Relaxed structures: MoReSe4

Sheets with different numbers of (100) layers were taken from layered MoReSe4, stacked as in the bulk. Indices refer to the conventional cell of the ordered crystal (C2/m). Each sheet stands free in vacuum, and its atoms and in-plane lattice relaxed.

MoReSe4 (C2/m), relaxed in r2SCAN+rVV10 (VASP):
{"group": "C2/m", "cell": {"a": 26.802, "b": 3.265, "c": 5.753, "beta": 102.09}, "sites": [["Mo", "4i", 0.1251, 0.5, 0.9339], ["Re", "4i", 0.1248, 0, 0.4841], ["Se", "4i", 0.0583, 0, 0.7275], ["Se", "4i", 0.0648, 0.5, 0.2311], ["Se", "4i", 0.1853, 0.5, 0.3498], ["Se", "4i", 0.1917, 0, 0.8562]]}

A sheet of MoReSe4 (C2/m), 1 layer, relaxed in PBE+D3(BJ) (VASP):
6
Lattice="5.7135 0 0 0 3.2042 0 0 0 16.5507" pbc="T T F"
Se 1.88 0 6.465
Se 4.765 1.602 6.691
Re 3.602 0 8.276
Mo 1.104 1.602 8.276
Se 4.765 1.602 9.86
Se 1.88 0 10.086

A sheet of MoReSe4 (C2/m), 2 layers, relaxed in PBE+D3(BJ) (VASP):
12
Lattice="5.6928 0 0 0 3.2262 0 0 0 22.9384" pbc="T T F"
Se 1.873 0 6.482
Se 4.739 1.613 6.672
Re 3.619 0 8.263
Mo 1.073 1.613 8.267
Se 4.735 1.613 9.873
Se 1.876 0 10.049
Se 0.899 1.613 12.889
Se 3.733 0 13.066
Mo 1.702 0 14.671
Re 4.848 1.613 14.675
Se 3.728 0 16.267
Se 0.902 1.613 16.456

A sheet of MoReSe4 (C2/m), 2 layers, relaxed in r2SCAN+rVV10 (VASP):
12
Lattice="5.7598 0 0 0 3.2586 0 0 0 22.9384" pbc="T T F"
Se 1.898 0 6.429
Se 4.791 1.629 6.614
Re 3.662 0 8.18
Mo 1.088 1.629 8.183
Se 4.787 1.629 9.761
Se 1.901 0 9.935
Se 0.906 1.629 13.003
Se 3.78 0 13.178
Mo 1.719 0 14.755
Re 4.905 1.629 14.758
Se 3.776 0 16.324
Se 0.909 1.629 16.509
